Relaxed structures: MgZnO2

Films of MgZnO2 with (100) faces were cut to different thicknesses. Each has the bulk's composition, and bare surfaces. Indices refer to the conventional cell of the ordered crystal (Cmmm). On the tetragonal axes of the simpler crystal in which Mg and Zn aren't told apart, (100) is of the type {110}. The in-plane lattice was held at the bulk's, and all atoms relaxed.

The (100) surface of MgZnO2 (Cmmm), 3.9 Å film, relaxed in PBEsol:
8
Lattice="3.2738 0 0 0 7.8022 0 0 0 15.8175" pbc="T T F"
Zn 0 0 6.554
O 1.637 3.901 6.601
O 0 1.369 7.909
Mg 1.637 2.522 7.909
Mg 1.637 5.28 7.909
O 0 6.433 7.909
O 1.637 3.901 9.217
Zn 0 0 9.264

The (100) surface of MgZnO2 (Cmmm), 7.8 Å film, relaxed in PBEsol:
16
Lattice="3.2738 0 0 0 7.8022 0 0 0 19.6939" pbc="T T F"
O 1.637 3.901 6.442
Zn 0 0 6.685
Mg 1.637 2.541 7.76
Mg 1.637 5.262 7.76
O 0 1.424 7.912
O 0 6.379 7.912
O 1.637 3.901 9.295
Zn 0 0 9.401
Zn 0 3.901 10.293
O 1.637 0 10.399
O 0 2.478 11.782
O 0 5.325 11.782
Mg 1.637 1.36 11.934
Mg 1.637 6.442 11.934
Zn 0 3.901 13.009
O 1.637 0 13.252

The (100) surface of MgZnO2 (Cmmm), 11.6 Å film, relaxed in PBEsol:
24
Lattice="3.2738 0 0 0 7.8022 0 0 0 23.5703" pbc="T T F"
O 1.637 3.901 6.454
Zn 0 0 6.665
Mg 1.637 2.55 7.789
Mg 1.637 5.252 7.789
O 0 1.42 7.905
O 0 6.382 7.905
O 1.637 3.901 9.319
Zn 0 0 9.365
O 1.637 0 10.385
Zn 0 3.901 10.369
Mg 1.637 1.445 11.785
O 0 2.467 11.785
O 0 5.335 11.785
Mg 1.637 6.357 11.785
O 1.637 0 13.185
Zn 0 3.901 13.201
Zn 0 0 14.205
O 1.637 3.901 14.252
O 0 1.42 15.665
O 0 6.382 15.665
Mg 1.637 2.55 15.781
Mg 1.637 5.252 15.781
Zn 0 0 16.905
O 1.637 3.901 17.116

The (100) surface of MgZnO2 (Cmmm), 15.5 Å film, relaxed in PBEsol:
32
Lattice="3.2738 0 0 0 7.8022 0 0 0 27.4467" pbc="T T F"
O 1.637 3.901 6.454
Zn 0 0 6.672
Mg 1.637 2.55 7.789
Mg 1.637 5.252 7.789
O 0 1.42 7.91
O 0 6.382 7.91
O 1.637 3.901 9.317
Zn 0 0 9.373
O 1.637 0 10.393
Zn 0 3.901 10.361
Mg 1.637 1.433 11.806
O 0 2.466 11.783
O 0 5.336 11.783
Mg 1.637 6.37 11.806
O 1.637 0 13.206
Zn 0 3.901 13.172
O 1.637 3.901 14.241
Zn 0 0 14.275
Mg 1.637 2.468 15.641
Mg 1.637 5.334 15.641
O 0 1.435 15.664
O 0 6.367 15.664
Zn 0 0 17.085
O 1.637 3.901 17.054
O 1.637 0 18.13
Zn 0 3.901 18.073
O 0 2.481 19.536
O 0 5.321 19.536
Mg 1.637 1.351 19.658
Mg 1.637 6.451 19.658
Zn 0 3.901 20.775
O 1.637 0 20.992
